Relaxed structures: FeCoB

Biaxial strain was applied to FeCoB in the (100) plane. Positive strain is tensile. Indices refer to the conventional cell of the ordered crystal (Fmmm). On the tetragonal axes of the simpler crystal in which Fe and Co aren't told apart, (100) is of the type {001}. The atoms and the rest of the lattice relaxed, so that the only stress is the imposed one.

FeCoB (Fmmm), -0.8% biaxial strain in the (100) plane, spin-polarized, relaxed in PBEsol (VASP):
{"group": "Fmmm", "cell": {"a": 4.157, "b": 6.884, "c": 7.078}, "sites": [["B", "8f", 0.25, 0.25, 0.25], ["Co", "8i", 0, 0, 0.3349], ["Fe", "8h", 0, 0.166, 0]]}

FeCoB (Fmmm), +0.8% biaxial strain in the (100) plane, spin-polarized, relaxed in PBEsol (VASP):
{"group": "Fmmm", "cell": {"a": 4.099, "b": 6.995, "c": 7.192}, "sites": [["B", "8f", 0.25, 0.25, 0.25], ["Co", "8i", 0, 0, 0.3364], ["Fe", "8h", 0, 0.1651, 0]]}

FeCoB (Fmmm), +1.6% biaxial strain in the (100) plane, spin-polarized, relaxed in PBEsol (VASP):
{"group": "Fmmm", "cell": {"a": 4.072, "b": 7.051, "c": 7.25}, "sites": [["B", "8f", 0.25, 0.25, 0.25], ["Co", "8i", 0, 0, 0.337], ["Fe", "8h", 0, 0.1647, 0]]}

FeCoB (Fmmm), +1.6% biaxial strain in the (100) plane, other dimensions held, spin-polarized, relaxed in PBEsol (VASP):
{"group": "Fmmm", "cell": {"a": 4.127, "b": 7.051, "c": 7.25}, "sites": [["B", "8f", 0.25, 0.25, 0.25], ["Co", "8i", 0, 0, 0.3358], ["Fe", "8h", 0, 0.1653, 0]]}
